Magnetic moments of YErFeSe4 (Cmc21)

The starting structure is that of Y2MnS4 (Cmc21), with the Y on one of its sites replaced by Er, Mn replaced by Fe, and S replaced by Se.

VASP relaxed the atoms and the lattice in PBE, with PBE PAW potentials (Fe_pv, Se, Y_sv, Er_3), a 520 eV cutoff, Gaussian smearing of 0.05 eV and 6×6×1 k-points along the computed cell's own vectors. The spins are collinear and spin–orbit coupling is left out, so no moment has an orbital part. An atom's moment is the part within a sphere round it, so the atoms' moments needn't add up to the cell's. In a test, such moments on V to Ni lay typically 0.2 to 0.4 μB from measured ordered moments. In a test, a search of spin orders like the one below ended with antiparallel spins for three in four known antiferromagnets, and with parallel ones for seven in eight ferromagnets.

Computing times, on virtual CPUs of a shared server
Method | k-points | Work | Runs | Total CPU time
PBE (VASP) | 6×6×1 | 1 cell of 28 atoms, relaxed | 8 | 20 h
A total includes any relaxation, mostly from another method's geometry, and further runs for band edges, spin states, other properties or references, whose cells and meshes can differ.

The 4f electrons of Er are frozen in the core, as in Er³⁺, so no computed moment includes theirs. By Hund's rules the free ion has 9 μB, from spin and orbit together, and a crystal's field can lower that. The PBE formation energy is against the pure elements, each relaxed by the same method. It includes the fitted corrections of Wang et al. (2021) that the Materials Project uses: −0.472 eV for each Se. In a test on known compounds, such values lay typically 0.05 eV per atom from measured enthalpies, and over 0.18 in one case of ten. It doesn't show whether the crystal is stable against other compounds.

Net spin moment of the 28-atom cell, without the 4f electrons of Er: PBE gives 0.00 μB
Formation energy: PBE gives −1.564 eV/atom
Volume: PBE gives 23.72 Å³ per atom

In PBE the state given has antiparallel spins that cancel, and a gap at the computed k-points. Its spins started with sizes of 5 μB on Fe. The cell was doubled to hold this order. The crystal was first relaxed from a start with parallel spins, and two other patterns of signs were then tried at that geometry. The lower lay 8 meV per atom of Fe below the first state, so it was relaxed in its turn and is the one given. The first had parallel spins, with a net moment of 16.00 μB for this cell. So small a difference leaves the true order open. The relaxation kept the symmetry of the atoms and their starting spins. Any distortions of under 0.02 Å were then averaged out.

The crystal is orthorhombic (Cmc21). Its 28-atom cell in POSCAR format:
YErFeSe4
1.0
-3.9596 0 0
-1.9798 6.3063 0
0 0 -26.5973
Fe Se Y Er
4 16 4 4
Direct
0.1257 0.7487 0.9732
0.8743 0.2513 0.7232
0.1257 0.7487 0.4732
0.8743 0.2513 0.2232
0.7913 0.4175 0.8166
0.2087 0.5825 0.5666
0.4924 0.0153 0.9962
0.5076 0.9847 0.7462
0.7529 0.4941 0.9489
0.2471 0.5059 0.6989
0.0406 0.9187 0.8854
0.9594 0.0813 0.6354
0.7913 0.4175 0.3166
0.2087 0.5825 0.0666
0.4924 0.0153 0.4962
0.5076 0.9847 0.2462
0.7529 0.4941 0.4489
0.2471 0.5059 0.1989
0.0406 0.9187 0.3854
0.9594 0.0813 0.1354
0.3762 0.2476 0.894
0.6238 0.7524 0.644
0.3762 0.2476 0.394
0.6238 0.7524 0.144
0.134 0.7319 0.7896
0.866 0.2681 0.5396
0.134 0.7319 0.2896
0.866 0.2681 0.0396

Spin moments in μB, without the 4f electrons of Er, in the same order of atoms:
PBE: 3.32 3.32 −3.32 −3.32 0.05 −0.04 0.07 0.07 0.08 0.08 0.06 0.06 −0.05 0.04 −0.07 −0.07 −0.08 −0.08 −0.06 −0.06 0.06 0.04 −0.06 −0.04 0.07 −0.04 −0.07 0.04